Relaxed structures: TaWCN

In TaWCN, every Ta atom was replaced by V or Nb. Each began in the structure of TaWCN, and the atoms and the lattice relaxed within its symmetry.

TaWCN (Pm), relaxed in PBEsol:
{"group": "Pm", "cell": {"a": 5.061, "b": 2.845, "c": 5.83, "beta": 90.16}, "sites": [["C", "1a", 0.1608, 0, 0.2461], ["C", "1a", 0.6691, 0, 0.995], ["N", "1a", 0.1711, 0, 0.7517], ["N", "1a", 0.6653, 0, 0.5049], ["Ta", "1b", 0.4993, 0.5, 0.2488], ["Ta", "1b", 0.9997, 0.5, 0.5013], ["W", "1b", 0.5015, 0.5, 0.7514], ["W", "1b", 0, 0.5, 0.0009]]}

TaWCN (Pm), relaxed in r2SCAN:
{"group": "Pm", "cell": {"a": 5.086, "b": 2.856, "c": 5.856, "beta": 90.21}, "sites": [["C", "1a", 0.1611, 0, 0.2465], ["C", "1a", 0.6686, 0, 0.9951], ["N", "1a", 0.1706, 0, 0.7515], ["N", "1a", 0.6659, 0, 0.5046], ["Ta", "1b", 0, 0.5, 0.501], ["Ta", "1b", 0.4992, 0.5, 0.2484], ["W", "1b", 0.5016, 0.5, 0.7516], ["W", "1b", 0.9995, 0.5, 0.0014]]}

VWCN (Pm), relaxed in PBEsol:
{"group": "Pm", "cell": {"a": 4.876, "b": 2.744, "c": 5.617, "beta": 90.03}, "sites": [["C", "1a", 0.169, 0, 0.257], ["C", "1a", 0.6622, 0, 0.0052], ["N", "1a", 0.1645, 0, 0.7434], ["N", "1a", 0.67, 0, 0.4956], ["V", "1b", 0.4994, 0.5, 0.2531], ["V", "1b", 0.9986, 0.5, 0.4965], ["W", "1b", 0.0017, 0.5, 0.0037], ["W", "1b", 0.5013, 0.5, 0.7456]]}

VWCN (Pm), relaxed in r2SCAN:
{"group": "Pm", "cell": {"a": 4.905, "b": 2.754, "c": 5.648, "beta": 90.01}, "sites": [["C", "1a", 0.1682, 0, 0.2562], ["C", "1a", 0.663, 0, 0.0044], ["N", "1a", 0.1654, 0, 0.7442], ["N", "1a", 0.6691, 0, 0.4969], ["V", "1b", 0.499, 0.5, 0.2527], ["V", "1b", 0.9989, 0.5, 0.4958], ["W", "1b", 0.0016, 0.5, 0.0038], ["W", "1b", 0.5015, 0.5, 0.7461]]}

NbWCN (Pm), relaxed in PBEsol:
{"group": "Pm", "cell": {"a": 5.061, "b": 2.839, "c": 5.848, "beta": 90.01}, "sites": [["C", "1a", 0.159, 0, 0.7566], ["C", "1a", 0.6705, 0, 0.0067], ["N", "1a", 0.1733, 0, 0.2467], ["N", "1a", 0.6623, 0, 0.4923], ["Nb", "1b", 0.4994, 0.5, 0.7506], ["Nb", "1b", 0.9987, 0.5, 0.4986], ["W", "1b", 0.0013, 0.5, 0.9999], ["W", "1b", 0.5021, 0.5, 0.2486]]}

NbWCN (Pm), relaxed in r2SCAN:
{"group": "Pm", "cell": {"a": 5.09, "b": 2.853, "c": 5.88, "beta": 90.04}, "sites": [["C", "1a", 0.1587, 0, 0.2431], ["C", "1a", 0.6706, 0, 0.993], ["N", "1a", 0.1735, 0, 0.7535], ["N", "1a", 0.6623, 0, 0.5083], ["Nb", "1b", 0.4992, 0.5, 0.2488], ["Nb", "1b", 0.999, 0.5, 0.5012], ["W", "1b", 0.001, 0.5, 0.0004], ["W", "1b", 0.5023, 0.5, 0.7516]]}

VWCN (Pm), held on the lattice of TaWCN, relaxed in PBEsol:
{"group": "Pm", "cell": {"a": 5.061, "b": 2.845, "c": 5.83, "beta": 90.16}, "sites": [["C", "1a", 0.165, 0, 0.2533], ["C", "1a", 0.6655, 0, 0.0016], ["N", "1a", 0.1687, 0, 0.7469], ["N", "1a", 0.666, 0, 0.4999], ["V", "1b", 0.498, 0.5, 0.252], ["V", "1b", 0.9989, 0.5, 0.4958], ["W", "1b", 0.002, 0.5, 0.0035], ["W", "1b", 0.5026, 0.5, 0.7469]]}

VWCN (Pm), held on the lattice of TaWCN, relaxed in r2SCAN:
{"group": "Pm", "cell": {"a": 5.086, "b": 2.856, "c": 5.856, "beta": 90.21}, "sites": [["C", "1a", 0.1643, 0, 0.2527], ["C", "1a", 0.6662, 0, 0.0008], ["N", "1a", 0.1695, 0, 0.7478], ["N", "1a", 0.6651, 0, 0.5014], ["V", "1b", 0.4973, 0.5, 0.2514], ["V", "1b", 0.9991, 0.5, 0.4949], ["W", "1b", 0.0021, 0.5, 0.0037], ["W", "1b", 0.503, 0.5, 0.7474]]}
